Tetragonal PtCoSi2 from first principles

This crystal was derived from PtNiSi2 (Pmm2; itself made from NiSi by substitution) by replacing Ni by Co.

How was it computed?
We optimised the atoms and lattice with plane-wave PBE in VASP, keeping the symmetry. For comparison we relaxed it with the machine-learned potential PET-OMat-S.

Computing times, on virtual CPUs of a shared server
Method | k-points | One run
PBE (VASP) | 11×11×8 | 36 s on 1 CPU
PET-OMat-S | n/a | under 1 s on 1 CPU
One run is the wall time to compute the 4-atom cell from scratch, at fixed geometry with those k-points, plus any analysis of its bands, orbitals and charges, which differs between methods.

The density of states is a broadened average over interpolated bands, and can be 20% or more from the value at the Fermi level itself. The orbitals' densities at the program's own Fermi level add up to more than the PBE density of states. Two such values in three are over 10% too low, and some by half. The properties listed below are for a state with no moment on Co. The Fermi velocity is from interpolated bands, which at times puts it 10 to 20% too low.

Where are the atoms?
The crystal is tetragonal (P4mm). Its primitive cell in fractional coordinates:
a, b, c = 3.229, 3.229, 5.022 Å; α, β, γ = 90°, 90°, 90°
Si 0 0 0.1659
Si 0.5 0.5 0.8586
Co 0.5 0.5 0.3108
Pt 0 0 0.6647

What does the calculation predict?
Formation energy (eV/atom): PBE gives −0.478, PET-OMat-S gives −0.486
Volume per atom (Å³): PBE gives 13.09, PET-OMat-S gives 13.07
Bulk modulus (GPa): PET-OMat-S gives 191
Density of states at E_F (states/eV per atom): PBE gives 0.50
Highest phonon at Γ (cm⁻¹): PBE gives 379, PET-OMat-S gives 388
Mean Fermi velocity (10⁵ m/s): PBE gives 3.6

It has no band gap in PBE, and the states at the Fermi level are mainly Co d.

What is known of its stability?
At 0 K, PBE finds no imaginary vibration at the zone centre, though PET-OMat-S finds it unstable, with imaginary vibration in a supercell of 32 atoms (down to 60i cm⁻¹).